Relaxed structures: HfZrN2

Biaxial strain was applied to HfZrN2 in the (001) plane. Positive strain is tensile. Indices refer to the conventional cell of the ordered crystal (Pmmn). On the hexagonal axes of the simpler crystal in which Zr and Hf aren't told apart, (001) is of the type {10-10}. The atoms and the rest of the lattice relaxed, so that the only stress is the imposed one.

HfZrN2 (Pmmn), -2% biaxial strain in the (001) plane, relaxed in r2SCAN (VASP):
{"group": "Pmmn", "origin": 2, "cell": {"a": 3.097, "b": 5.34, "c": 5.538}, "sites": [["Hf", "2a", 0.25, 0.25, 0.5841], ["N", "4e", 0.25, 0.5009, 0.2579], ["Zr", "2b", 0.25, 0.75, 0.9163]]}

HfZrN2 (Pmmn), -2% biaxial strain in the (001) plane, relaxed in PBEsol (Quantum ESPRESSO):
{"group": "Pmmn", "origin": 2, "cell": {"a": 3.08, "b": 5.305, "c": 5.51}, "sites": [["Hf", "2a", 0.25, 0.25, 0.5835], ["N", "4e", 0.25, 0.5008, 0.2561], ["Zr", "2b", 0.25, 0.75, 0.9164]]}

HfZrN2 (Pmmn), -2% biaxial strain in the (001) plane, relaxed in PBE (VASP):
{"group": "Pmmn", "origin": 2, "cell": {"a": 3.108, "b": 5.357, "c": 5.558}, "sites": [["Hf", "2a", 0.25, 0.25, 0.5839], ["N", "4e", 0.25, 0.5008, 0.2566], ["Zr", "2b", 0.25, 0.75, 0.916]]}

HfZrN2 (Pmmn), -1% biaxial strain in the (001) plane, relaxed in r2SCAN (VASP):
{"group": "Pmmn", "origin": 2, "cell": {"a": 3.128, "b": 5.394, "c": 5.507}, "sites": [["Hf", "2a", 0.25, 0.25, 0.584], ["N", "4e", 0.25, 0.5009, 0.258], ["Zr", "2b", 0.25, 0.75, 0.9168]]}

HfZrN2 (Pmmn), -1% biaxial strain in the (001) plane, relaxed in PBEsol (Quantum ESPRESSO):
{"group": "Pmmn", "origin": 2, "cell": {"a": 3.112, "b": 5.359, "c": 5.479}, "sites": [["Hf", "2a", 0.25, 0.25, 0.5835], ["N", "4e", 0.25, 0.5008, 0.2561], ["Zr", "2b", 0.25, 0.75, 0.9166]]}

HfZrN2 (Pmmn), -1% biaxial strain in the (001) plane, relaxed in PBE (VASP):
{"group": "Pmmn", "origin": 2, "cell": {"a": 3.139, "b": 5.411, "c": 5.527}, "sites": [["Hf", "2a", 0.25, 0.25, 0.5838], ["N", "4e", 0.25, 0.5008, 0.2567], ["Zr", "2b", 0.25, 0.75, 0.9165]]}

HfZrN2 (Pmmn), +1% biaxial strain in the (001) plane, relaxed in r2SCAN (VASP):
{"group": "Pmmn", "origin": 2, "cell": {"a": 3.192, "b": 5.503, "c": 5.45}, "sites": [["Hf", "2a", 0.25, 0.25, 0.5829], ["N", "4e", 0.25, 0.5011, 0.258], ["Zr", "2b", 0.25, 0.75, 0.9182]]}

HfZrN2 (Pmmn), +1% biaxial strain in the (001) plane, relaxed in PBEsol (Quantum ESPRESSO):
{"group": "Pmmn", "origin": 2, "cell": {"a": 3.175, "b": 5.467, "c": 5.419}, "sites": [["Hf", "2a", 0.25, 0.25, 0.5829], ["N", "4e", 0.25, 0.5009, 0.2562], ["Zr", "2b", 0.25, 0.75, 0.9175]]}

HfZrN2 (Pmmn), +1% biaxial strain in the (001) plane, relaxed in PBE (VASP):
{"group": "Pmmn", "origin": 2, "cell": {"a": 3.203, "b": 5.52, "c": 5.467}, "sites": [["Hf", "2a", 0.25, 0.25, 0.5828], ["N", "4e", 0.25, 0.501, 0.2568], ["Zr", "2b", 0.25, 0.75, 0.9178]]}

HfZrN2 (Pmmn), +2% biaxial strain in the (001) plane, relaxed in r2SCAN (VASP):
{"group": "Pmmn", "origin": 2, "cell": {"a": 3.223, "b": 5.558, "c": 5.422}, "sites": [["Hf", "2a", 0.25, 0.25, 0.582], ["N", "4e", 0.25, 0.5012, 0.258], ["Zr", "2b", 0.25, 0.75, 0.9192]]}

HfZrN2 (Pmmn), +2% biaxial strain in the (001) plane, relaxed in PBEsol (Quantum ESPRESSO):
{"group": "Pmmn", "origin": 2, "cell": {"a": 3.206, "b": 5.521, "c": 5.39}, "sites": [["Hf", "2a", 0.25, 0.25, 0.5822], ["N", "4e", 0.25, 0.501, 0.2562], ["Zr", "2b", 0.25, 0.75, 0.9182]]}

HfZrN2 (Pmmn), +2% biaxial strain in the (001) plane, relaxed in PBE (VASP):
{"group": "Pmmn", "origin": 2, "cell": {"a": 3.235, "b": 5.575, "c": 5.439}, "sites": [["Hf", "2a", 0.25, 0.25, 0.5819], ["N", "4e", 0.25, 0.5011, 0.2568], ["Zr", "2b", 0.25, 0.75, 0.9188]]}

HfZrN2 (Pmmn), +2% biaxial strain in the (001) plane, other dimensions held, relaxed in r2SCAN (VASP):
{"group": "Pmmn", "origin": 2, "cell": {"a": 3.223, "b": 5.558, "c": 5.478}, "sites": [["Hf", "2a", 0.25, 0.25, 0.5823], ["N", "4e", 0.25, 0.5011, 0.2584], ["Zr", "2b", 0.25, 0.75, 0.919]]}

HfZrN2 (Pmmn), +2% biaxial strain in the (001) plane, other dimensions held, relaxed in PBEsol (Quantum ESPRESSO):
{"group": "Pmmn", "origin": 2, "cell": {"a": 3.206, "b": 5.521, "c": 5.448}, "sites": [["Hf", "2a", 0.25, 0.25, 0.5824], ["N", "4e", 0.25, 0.5009, 0.2564], ["Zr", "2b", 0.25, 0.75, 0.918]]}

HfZrN2 (Pmmn), +2% biaxial strain in the (001) plane, other dimensions held, relaxed in PBE (VASP):
{"group": "Pmmn", "origin": 2, "cell": {"a": 3.235, "b": 5.575, "c": 5.497}, "sites": [["Hf", "2a", 0.25, 0.25, 0.5822], ["N", "4e", 0.25, 0.501, 0.2571], ["Zr", "2b", 0.25, 0.75, 0.9185]]}
